Relaxed structures: La5YSb6

In La5YSb6, every Y atom was replaced by Sc, Nd or Lu. Each began in the structure of La5YSb6, and the atoms and the lattice relaxed within its symmetry.

La5YSb6 (C2/m), relaxed in PBEsol (VASP):
{"group": "C2/m", "cell": {"a": 7.835, "b": 13.571, "c": 7.839, "beta": 109.48}, "sites": [["La", "2a", 0, 0, 0], ["La", "4g", 0, 0.331, 0], ["La", "4h", 0, 0.1659, 0.5], ["Sb", "4i", 0.2435, 0.5, 0.2525], ["Sb", "8j", 0.2446, 0.3367, 0.7448], ["Y", "2d", 0, 0.5, 0.5]]}

La5ScSb6 (C2/m), relaxed in PBEsol (VASP):
{"group": "C2/m", "cell": {"a": 7.776, "b": 13.483, "c": 7.79, "beta": 109.58}, "sites": [["La", "2a", 0, 0, 0], ["La", "4g", 0, 0.3284, 0], ["La", "4h", 0, 0.1649, 0.5], ["Sb", "4i", 0.2362, 0.5, 0.2551], ["Sb", "8j", 0.2383, 0.3405, 0.7388], ["Sc", "2d", 0, 0.5, 0.5]]}

La5LuSb6 (C2/m), relaxed in PBEsol (VASP):
{"group": "C2/m", "cell": {"a": 7.812, "b": 13.538, "c": 7.819, "beta": 109.51}, "sites": [["La", "2a", 0, 0, 0], ["La", "4g", 0, 0.3299, 0], ["La", "4h", 0, 0.1654, 0.5], ["Lu", "2d", 0, 0.5, 0.5], ["Sb", "4i", 0.2406, 0.5, 0.2536], ["Sb", "8j", 0.2421, 0.3382, 0.7424]]}
